Computed properties of Hg3ZnTe4 (Pm)

Hg3ZnTe4 was built from Cd3ZnTe4 (Pm; itself made from CdTe by substitution) by replacing Cd by Hg.

r2SCAN: meta-GGA DFT (our DFT code), gave the structure
HSE06: hybrid DFT (VASP), at the r2SCAN geometry
PBEsol: plane-wave DFT (our DFT code), relaxed for itself

Computing times, on virtual CPUs of a shared Intel Xeon server
Method | k-points | One run
r2SCAN (our DFT code) | 4×6×3 | 2.2 min on 2 CPUs
PBEsol (our DFT code) | 4×6×3 | 3.9 min on 1 CPU
r2SCAN+SOC (our DFT code) | 4×6×3 | 7.1 min on 4 CPUs
SCAN+rVV10 (VASP) | 4×6×3 | not given
HSE06 (VASP) | 2×3×2 | not given
HISS (our DFT code) | 2×4×2 | 3 min on 2 CPUs
One run is the wall time to compute the 8-atom cell from scratch, at fixed geometry with those k-points, plus any analysis of its bands, orbitals and charges, which differs between methods. Semilocal runs correct the energies, forces and stresses of HISS (our DFT code) for a coarse k-mesh, and a single run's time leaves them out.

Spin-orbit coupling is left out of the properties listed below, though the crystal holds Hg and Te.

The crystal is monoclinic (Pm). Its primitive cell in POSCAR format:
Hg3ZnTe4
1.0
7.4996 0 -0.0014
0 4.5462 0
-0.0015 0 7.9023
Zn Hg Te
1 3 4
Direct
0.5026 0 0.3341
0.0009 0 0.6586
0.4998 0.5 0.8352
0.9919 0.5 0.1732
0.6221 0 0.6511
0.1212 0.5 0.8362
0.6145 0.5 0.1817
0.147 0 0.33

Zn has 4 Te at 2.66 to 2.71 Å; Hg has 4 Te at 2.82 to 2.87 Å.

Property | Method and value
Band gap (eV) | r2SCAN gives 0.00, HSE06 gives 0.39, PBEsol gives 0.00
Formation energy (eV/atom) | r2SCAN gives −0.272, PBEsol gives −0.192
Volume per atom (Å³) | r2SCAN gives 33.68, PBEsol gives 32.75
Bulk modulus (GPa) | PBEsol gives 43
Shear modulus (GPa) | PBEsol gives 15
Debye temperature from elasticity (K) | PBEsol gives 149

It has no band gap in r2SCAN. The hybrid HISS in our DFT code disagrees on the band gap, giving 0.76 eV.

At 0 K, r2SCAN finds no imaginary vibration at the zone centre, though the machine-learned potential PET-OMAD-S+D3(BJ) finds a vibration that is very soft or unstable.